Crystal record: KPd2As2 (P4/mmm)

KPd2As2 was modelled from BaPd2As2 (P4/mmm) by replacing Ba by K.

The DFT code relaxed the cell in PBE, with the DFT code's soft PAW datasets, plane waves to 420 eV, Gaussian smearing of 0.1 eV. A copy was also relaxed with the machine-learned potential PET-OMat-S.

Computing times, on virtual CPUs of a shared Intel Xeon (Granite Rapids) server
Method | k-points | One run
PBE | 9×9×7 | 16 s on 1 CPU
PET-OMat-S | n/a | under 1 s on 1 CPU
One run is the wall time to compute the 5-atom cell from scratch, at fixed geometry with those k-points, plus any analysis of its bands, orbitals and charges, which differs between methods.

The density of states is a broadened average over interpolated bands, and can be 20% or more from the value at the Fermi level itself.

data_KPd2As2
_symmetry_space_group_name_H-M 'P4/mmm'
_symmetry_Int_Tables_number 123
_cell_length_a 4.362
_cell_length_b 4.362
_cell_length_c 5.529
_cell_angle_alpha 90
_cell_angle_beta 90
_cell_angle_gamma 90
loop_
_atom_site_label
_atom_site_fract_x
_atom_site_fract_y
_atom_site_fract_z
As1 0.5 0.5 0.251
Pd1 0 0.5 0.5
K1 0 0 0

Property | PBE | PET-OMat-S
Formation energy (eV/atom) | −0.401 | −0.398
Volume per atom (Å³) | 21.04 | 20.63
Bulk modulus (GPa) | 41 | 59
Density of states at E_F (states/eV per atom) | 0.63 | n/a
Shear modulus (GPa) | 20 | 29
Debye temperature from elasticity (K) | 213 | 258
Highest phonon at Γ (cm⁻¹) | 203 | 202

It has no band gap in PBE, and the states at the Fermi level are mainly Pd d and As p.

At 0 K, PBE finds no imaginary vibration at the zone centre.